Relaxed structures: Au4CuInSn6

One point defect at a time was put into Au4CuInSn6: Sn vacancy (site 1 of 2); Au vacancy (site 4 of 4). The perfect cell has 24 atoms. Its lattice was held, and the atoms relaxed.

A neutral Sn vacancy (site 1 of 2) in Au4CuInSn6 (R3), 24-atom cell, relaxed in r2SCAN:
23
Lattice="-3.8289 6.6318 0 3.8289 6.6318 0 -3.8289 2.2106 -10.9671" pbc="T T T"
Au -3.722 11.038 -10.939
Sn -2.313 4.522 -9.474
Sn -2.589 8.881 -9.489
Sn -2.397 13.102 -9.513
Au 0.12 8.82 -8.39
Au -3.722 6.629 -8.198
Cu -3.701 11.049 -8.173
Sn -1.053 6.494 -6.912
Sn -4.924 8.989 -6.915
Sn -1.314 11.022 -6.904
Au 0.131 8.851 -5.6
Au -3.687 6.608 -5.427
In -2.418 4.438 -4.192
Sn 1.416 6.602 -4.189
Sn -2.47 8.849 -4.189
Au 0.114 4.428 -3.042
Cu -3.743 6.686 -2.804
Au 0.103 8.829 -2.812
Sn -1.184 2.322 -1.591
Sn -1.081 6.586 -1.576
Sn -1.228 10.986 -1.566
In -3.727 6.643 -0.166
Au 0.137 4.413 -0.079

A neutral Sn vacancy (site 1 of 2) in Au4CuInSn6 (R3), 24-atom cell, relaxed in PBEsol:
23
Lattice="-3.8101 6.5993 0 3.8101 6.5993 0 -3.8101 2.1998 -10.8633" pbc="T T T"
Au -3.701 10.986 -10.848
Sn -2.305 4.497 -9.394
Sn -2.571 8.839 -9.406
Sn -2.388 13.044 -9.43
Au 0.121 8.779 -8.298
Au -3.701 6.598 -8.127
Cu -3.685 10.996 -8.108
Sn -1.043 6.45 -6.819
Sn -4.892 8.956 -6.822
Sn -1.322 10.973 -6.818
Au 0.125 8.807 -5.544
Au -3.676 6.58 -5.39
In -2.405 4.421 -4.157
Sn 1.406 6.562 -4.165
Sn -2.462 8.807 -4.163
Au 0.117 4.403 -3.006
Cu -3.717 6.642 -2.783
Au 0.105 8.782 -2.791
Sn -1.178 2.306 -1.569
Sn -1.077 6.552 -1.556
Sn -1.218 10.934 -1.552
In -3.708 6.612 -0.161
Au 0.135 4.391 -0.077

A neutral Au vacancy (site 4 of 4) in Au4CuInSn6 (R3), 24-atom cell, relaxed in r2SCAN:
23
Lattice="-3.8289 6.6318 0 3.8289 6.6318 0 -3.8289 2.2106 -10.9671" pbc="T T T"
Sn -2.32 4.541 -9.515
Sn -2.773 8.984 -9.515
Sn -2.565 13.002 -9.515
Au 0 8.842 -8.3
Cu -3.829 11.053 -8.261
Au -3.829 6.632 -8.216
Sn -1.305 6.718 -7.002
Sn -5.165 8.774 -7.002
Sn -1.187 11.035 -7.002
In -3.829 11.053 -5.612
Au -3.829 6.632 -5.394
Au 0 8.842 -5.436
Sn -2.719 4.461 -3.919
Sn 1.394 6.756 -3.919
Sn -2.504 8.678 -3.919
Au 0 4.421 -2.901
Cu -3.829 6.632 -2.702
Au 0 8.842 -2.527
Sn -1.282 2.276 -1.496
Sn -1.217 6.604 -1.496
Sn -1.33 11.016 -1.496
Au 0 4.421 -0.035
In -3.829 6.632 -0.044

A neutral Au vacancy (site 4 of 4) in Au4CuInSn6 (R3), 24-atom cell, relaxed in PBEsol:
23
Lattice="-3.8101 6.5993 0 3.8101 6.5993 0 -3.8101 2.1998 -10.8633" pbc="T T T"
Sn -2.284 4.514 -9.458
Sn -2.767 8.963 -9.458
Sn -2.569 12.92 -9.458
Au 0 8.799 -8.226
Cu -3.81 10.999 -8.16
Au -3.81 6.599 -8.147
Sn -1.298 6.686 -6.926
Sn -5.141 8.731 -6.926
Sn -1.181 10.98 -6.926
In -3.81 10.999 -5.542
Au -3.81 6.599 -5.355
Au 0 8.799 -5.39
Sn -2.701 4.441 -3.897
Sn 1.386 6.718 -3.897
Sn -2.495 8.639 -3.897
Au 0 4.4 -2.848
Cu -3.81 6.599 -2.681
Au 0 8.799 -2.523
Sn -1.298 2.268 -1.448
Sn -1.197 6.589 -1.448
Sn -1.315 10.941 -1.448
In -3.81 6.599 -0.052
Au 0 4.4 -0.027
